Crystal record: CsK3Ta2Cl12 (P-4m2)

CsK3Ta2Cl12 was derived from Cs2ReCl6 (Fm-3m) by replacing Re by Ta, then replacing 75% of the Cs by K in an ordered pattern.

How was it computed?
We optimised the atoms and lattice with plane-wave PBE in VASP, keeping the symmetry. For comparison we relaxed it with the machine-learned potential PET-OMat-S.

Computing times, on virtual CPUs of a shared server
Method | k-points | Work | Runs | Total CPU time
PBE (VASP) | 4×4×3 | 5 cells of 18 atoms, relaxed | 29 | 4.3 h
PET-OMat-S | n/a | 5 cells of 18 atoms, relaxed, some with phonons | 76 | 0.5 min
This crystal was computed as one of a series. A total includes any relaxation, mostly from another method's geometry, and further runs for band edges, spin states, other properties or references, whose cells and meshes can differ.

Where are the atoms?
data_CsK3Ta2Cl12
_symmetry_space_group_name_H-M 'P-4m2'
_symmetry_Int_Tables_number 115
_cell_length_a 7.239
_cell_length_b 7.239
_cell_length_c 10.211
_cell_angle_alpha 90
_cell_angle_beta 90
_cell_angle_gamma 90
loop_
_atom_site_label
_atom_site_fract_x
_atom_site_fract_y
_atom_site_fract_z
Cl1 0.238 0.2653 0.2579
Cl2 0 0.5 0.4935
Cl3 0 0.5 0.02
K1 0.5 0.5 0
K2 0 0 0.5
K3 0.5 0.5 0.5
Cs1 0 0 0
Ta1 0 0.5 0.2581

What is known of its stability?
At 0 K, PET-OMat-S finds a vibration that is very soft or unstable.

What does the calculation predict?
Method | Formation energy (eV/atom) | Volume per atom (Å³)
PBE | −1.635 | 29.72
PET-OMat-S | −1.809 | 29.99

It has no band gap in PBE, and the states at the Fermi level are mainly Ta d.